Computed properties of Ag2MnF6 (C2/m)

The starting structure is a calculated one, made by putting other elements into a structure from the Materials Project or the Crystallography Open Database and relaxing it with the learned potential PET-OMat.

The geometry is from PBEsol (our DFT code, 420 eV cutoff) under symmetry constraints.

Computing times, on virtual CPUs of a shared AMD EPYC server
Method | k-points | One run
PBEsol (our DFT code) | 5×5×5 | 38 s on 1 CPU
r2SCAN (VASP) | 5×5×5 | not given
HSE06 (our DFT code) | 3×3×3 | 43 s on 1 CPU
PBE0 (our DFT code) | 3×3×3 | 45 s on 1 CPU
PBE0 (VASP) | 3×3×3 | not given
HSE06 (VASP) | 3×3×3 | not given
PBEsol+DMFT (w2dynamics) | 8×8×8 | not given
One run is the wall time to compute the 9-atom cell from scratch, at fixed geometry with those k-points, plus any analysis of its bands, orbitals and charges, which differs between methods. DMFT's k-points and times are for primitive cells, which can have fewer atoms, and one run covers its bands and all the iterations of its loop.

PBEsol often misses the gap of magnetic compounds like this one. The formation energy's elemental references include antiferromagnetic fcc Mn. Bulk Ag2MnF6 was computed with parallel spins. At its relaxed geometry under PBEsol, the lower of two antiparallel starts ends within 15 meV per magnetic atom, so the true order is left open.

data_Ag2MnF6
_symmetry_space_group_name_H-M 'C2/m'
_symmetry_Int_Tables_number 12
_cell_length_a 5.451
_cell_length_b 9.186
_cell_length_c 4.847
_cell_angle_alpha 90
_cell_angle_beta 91.54
_cell_angle_gamma 90
loop_
_atom_site_label
_atom_site_fract_x
_atom_site_fract_y
_atom_site_fract_z
F1 0.2731 0 0.2912
F2 0.1382 0.1407 0.7206
Mn1 0 0 0.5
Ag1 0 0.3389 0

Mn has 6 F at 1.82 to 1.83 Å; Ag has 6 F at 2.37 to 2.41 Å.

Property | PBEsol
Formation energy (eV/atom) | −1.750

At 0 K, PBEsol finds almost no stiffness against one strain.